Relaxed structures: ScRh3Si7

In ScRh3Si7, one Si atom in 28 (8-fold site) was replaced by Ge or As. All runs used one cell of 44 atoms, in which the atoms and the lattice relaxed.

ScRh3Si7 (R-3c), relaxed in r2SCAN:
{"group": "R-3c", "cell": {"a": 7.528, "c": 19.626}, "sites": [["Rh", "18e", 0, 0.3227, 0.75], ["Sc", "6b", 0, 0, 0], ["Si", "6a", 0, 0, 0.25], ["Si", "36f", 0.0115, 0.2017, 0.6366]]}

ScRh3Si7 (R-3c), relaxed in PBEsol:
{"group": "R-3c", "cell": {"a": 7.491, "c": 19.585}, "sites": [["Rh", "18e", 0, 0.3222, 0.75], ["Sc", "6b", 0, 0, 0], ["Si", "6a", 0, 0, 0.25], ["Si", "36f", 0.0118, 0.2049, 0.6363]]}

Ge substituting for Si (8-fold site) in ScRh3Si7 (R-3c), 1 in 28, relaxed in r2SCAN:
44
Lattice="-7.5437 -0.0091 0.0074 3.764 -6.5183 -0.0045 3.7563 -2.1682 13.0993" pbc="T T T"
Sc -3.773 -6.51 0.006
Si -3.127 -3.504 0.608
Si -5.259 -2.106 0.591
Si -2.981 -0.942 0.601
Rh -1.236 -6.457 1.642
Rh 2.413 -4.348 1.645
Si -0.015 -4.354 1.66
Rh -1.24 -2.24 1.677
Si 2.279 -6.591 2.693
Si -3.115 -5.211 2.695
Si 0.793 -1.24 2.689
Sc -3.782 -2.178 3.284
Si -0.687 -5.667 3.868
Si 1.465 -4.275 3.871
Si -0.815 -3.11 3.879
Rh 1.323 -6.522 4.916
Si 3.758 -6.519 4.911
Rh -2.566 -4.422 4.918
Rh 1.211 -2.106 4.916
Si -0.689 -7.38 5.958
Si 2.962 -3.411 5.961
Si -2.302 -2.253 5.964
Sc -0.01 -4.35 6.551
Si 2.285 -6.446 7.137
Si -2.982 -5.292 7.14
Si 0.67 -1.318 7.143
Rh -1.231 -6.595 8.185
Rh 2.545 -4.281 8.184
Si -3.775 -2.177 8.185
Rh -1.34 -2.174 8.185
Si 0.792 -5.592 9.232
Si -1.486 -4.424 9.222
Si 0.666 -3.042 9.238
Sc 3.764 -6.515 9.826
Si -0.834 -7.449 10.416
Si 3.115 -3.447 10.377
Si -2.287 -2.099 10.411
Rh -2.411 -4.337 11.442
Rh 1.167 -6.471 11.457
Si -0.009 -4.35 11.459
Rh 1.21 -2.251 11.464
Si 2.948 -7.776 12.509
Si 5.248 -6.599 12.505
Ge 3.054 -5.15 12.477

Ge substituting for Si (8-fold site) in ScRh3Si7 (R-3c), 1 in 28, relaxed in PBEsol:
44
Lattice="-7.5062 -0.0096 0.008 3.7448 -6.4865 -0.0044 3.7363 -2.1582 13.0713" pbc="T T T"
Sc -3.756 -6.479 0.007
Si -3.101 -3.508 0.614
Si -5.255 -2.093 0.597
Si -2.951 -0.917 0.608
Rh -1.228 -6.423 1.639
Rh 2.396 -4.326 1.642
Si -0.016 -4.332 1.655
Rh -1.234 -2.234 1.674
Si 2.243 -6.562 2.68
Si -3.092 -5.167 2.683
Si 0.804 -1.256 2.674
Sc -3.764 -2.169 3.278
Si -0.695 -5.661 3.867
Si 1.48 -4.252 3.871
Si -0.824 -3.077 3.88
Rh 1.319 -6.491 4.906
Si 3.738 -6.488 4.901
Rh -2.556 -4.405 4.909
Rh 1.202 -2.092 4.905
Si -0.698 -7.322 5.938
Si 2.932 -3.414 5.941
Si -2.27 -2.245 5.945
Sc -0.011 -4.331 6.537
Si 2.252 -6.414 7.129
Si -2.955 -5.249 7.133
Si 0.678 -1.336 7.136
Rh -1.224 -6.568 8.168
Rh 2.533 -4.257 8.166
Si -3.757 -2.168 8.166
Rh -1.338 -2.165 8.168
Si 0.801 -5.585 9.206
Si -1.503 -4.406 9.196
Si 0.67 -3.008 9.212
Sc 3.742 -6.483 9.807
Si -0.846 -7.394 10.401
Si 3.094 -3.444 10.359
Si -2.251 -2.087 10.396
Rh 1.157 -6.439 11.434
Rh -2.398 -4.318 11.419
Si -0.01 -4.329 11.435
Rh 1.201 -2.243 11.441
Ge 3.027 -5.105 12.445
Si 2.917 -7.757 12.476
Si 5.242 -6.568 12.472

As substituting for Si (8-fold site) in ScRh3Si7 (R-3c), 1 in 28, relaxed in r2SCAN:
44
Lattice="-7.5586 -0.0098 0.0058 3.7708 -6.5217 -0.0028 3.7663 -2.1709 13.0908" pbc="T T T"
Sc -3.769 -6.518 0.009
Si -3.159 -3.505 0.619
Si -5.294 -2.101 0.608
Si -2.993 -0.942 0.617
Rh -1.236 -6.448 1.646
Rh 2.398 -4.349 1.645
Si -0.016 -4.368 1.711
Rh -1.234 -2.251 1.674
Si 2.285 -6.6 2.688
Si -3.13 -5.209 2.688
Si 0.8 -1.244 2.681
Sc -3.792 -2.176 3.284
Si -0.695 -5.68 3.883
Si 1.475 -4.284 3.883
Si -0.809 -3.114 3.88
Rh 1.331 -6.528 4.914
Si 3.765 -6.52 4.906
Rh -2.572 -4.418 4.909
Rh 1.215 -2.107 4.91
Si -0.692 -7.378 5.95
Si 2.972 -3.406 5.961
Si -2.303 -2.252 5.956
Sc -0.005 -4.354 6.55
Si 2.289 -6.447 7.133
Si -2.987 -5.291 7.13
Si 0.674 -1.323 7.136
Rh -1.235 -6.595 8.176
Rh 2.556 -4.282 8.185
Si -3.781 -2.174 8.171
Rh -1.345 -2.174 8.179
Si 0.789 -5.588 9.217
Si -1.494 -4.421 9.209
Si 0.668 -3.042 9.226
Sc 3.79 -6.544 9.787
Si -0.827 -7.446 10.404
Si 3.123 -3.435 10.374
Si -2.287 -2.095 10.399
Rh 1.166 -6.467 11.444
Rh -2.407 -4.344 11.434
Si -0.014 -4.345 11.454
Rh 1.211 -2.245 11.461
Si 2.928 -7.83 12.488
Si 5.299 -6.605 12.486
As 3.091 -5.191 12.454

As substituting for Si (8-fold site) in ScRh3Si7 (R-3c), 1 in 28, relaxed in PBEsol:
44
Lattice="-7.5181 -0.0091 0.0059 3.7512 -6.4894 -0.0024 3.7461 -2.1612 13.0678" pbc="T T T"
Sc -3.754 -6.49 0.012
Si -3.127 -3.504 0.621
Si -5.281 -2.087 0.611
Si -2.957 -0.912 0.623
Rh -1.227 -6.415 1.643
Rh 2.387 -4.327 1.642
Si -0.015 -4.345 1.703
Rh -1.226 -2.243 1.671
Si 2.252 -6.569 2.679
Si -3.101 -5.164 2.678
Si 0.81 -1.257 2.671
Sc -3.771 -2.166 3.278
Si -0.699 -5.669 3.88
Si 1.491 -4.259 3.883
Si -0.817 -3.081 3.881
Rh 1.327 -6.496 4.905
Si 3.746 -6.488 4.9
Rh -2.56 -4.399 4.901
Rh 1.207 -2.094 4.902
Si -0.698 -7.321 5.933
Si 2.942 -3.407 5.944
Si -2.269 -2.243 5.939
Sc -0.006 -4.333 6.539
Si 2.254 -6.413 7.127
Si -2.96 -5.249 7.124
Si 0.681 -1.339 7.132
Rh -1.227 -6.565 8.162
Rh 2.543 -4.257 8.171
Si -3.761 -2.163 8.154
Rh -1.341 -2.162 8.164
Si 0.799 -5.58 9.195
Si -1.51 -4.402 9.187
Si 0.671 -3.008 9.206
Sc 3.766 -6.511 9.772
Si -0.836 -7.394 10.389
Si 3.099 -3.435 10.362
Si -2.257 -2.082 10.384
Rh 1.161 -6.432 11.425
Rh -2.396 -4.321 11.416
Si -0.012 -4.324 11.432
Rh 1.203 -2.235 11.442
As 3.066 -5.153 12.437
Si 2.895 -7.814 12.459
Si 5.296 -6.572 12.458
